HfPd2Si (P63/mmc)

This crystal was built from HfPd2Al (P63/mmc) by replacing Al by Si.

How was it computed?
r2SCAN: meta-GGA DFT (our DFT code), gave the structure
PBEsol: plane-wave DFT (our DFT code), relaxed for itself

Computing times, on virtual CPUs of a shared AMD EPYC server
Method | k-points | One run
r2SCAN (our DFT code) | 10×10×4 | 38 s on 1 CPU
PBEsol (our DFT code) | 10×10×4 | 20 s on 1 CPU
LAK (VASP) | 10×10×4 | not given
HSE06 (our DFT code) | 8×8×3 | 40 s on 4 CPUs
HISS (our DFT code) | 8×8×3 | 42 s on 4 CPUs
PBEsol+DMFT (w2dynamics) | 12×12×6 | not given
One run is the wall time to compute the 8-atom cell from scratch, at fixed geometry with those k-points, plus any analysis of its bands, orbitals and charges, which differs between methods. DMFT's k-points and times are for primitive cells, which can have fewer atoms, and one run covers its bands and all the iterations of its loop.

The resistivity is only the part that phonons cause in a perfect, ordered crystal, by the Boltzmann equation with harmonic phonons and no thermal expansion. In tests, half of 74 compounds measured 1.1 to 2 times r2SCAN's value, or 1.2 to 2.1 times PBEsol's, in part from their defects. A quarter measured more, carbides often several times as much, and a few about a third less than was computed. Spin-orbit coupling is left out, and can matter with Hf: in tests with Ta, W, Re, Ir and Pt, leaving it out put the resistivity 4 to 36% low. The mean over directions is the inverse of the mean conductivity, and is near a polycrystal's value.

Where are the atoms?
The crystal is hexagonal (P63/mmc). Its primitive cell in JSON:
{"lattice_angstrom": [[4.1964, 0.0, 0.0], [-2.0982, 3.6342, 0.0], [0.0, 0.0, 8.5208]], "species": ["Si", "Si", "Pd", "Pd", "Pd", "Pd", "Hf", "Hf"], "fractional": [[0.0, 0.0, 0.0], [0.0, 0.0, 0.5], [0.3333, 0.6667, 0.5858], [0.6667, 0.3333, 0.4142], [0.6667, 0.3333, 0.0858], [0.3333, 0.6667, 0.9142], [0.3333, 0.6667, 0.25], [0.6667, 0.3333, 0.75]]}

What is known of its stability?
At 0 K, r2SCAN finds no imaginary vibration in a supercell of 256 atoms.

What does the calculation predict?
Formation energy (eV/atom): r2SCAN gives −0.750, PBEsol gives −0.793
Volume per atom (Å³): r2SCAN gives 16.24, PBEsol gives 15.99
Resistivity from phonons at 300 K (mean over directions), in μΩ cm: r2SCAN gives 39.4, PBEsol gives 37.4
Bulk modulus (GPa): PBEsol gives 187

It has no band gap in r2SCAN, and the states at the Fermi level are mainly Hf d, Pd d and Si p. It has none in HSE06 or HISS either. Dynamical mean-field theory (PBEsol+DMFT in w2dynamics; U = 5.1 eV and J = 0.7 eV on Pd d) describes the paramagnet at 600 K. Such results depend on U and J. The paramagnet is a Fermi liquid. It has a mass enhancement of 1.0 and no large unscreened d moment.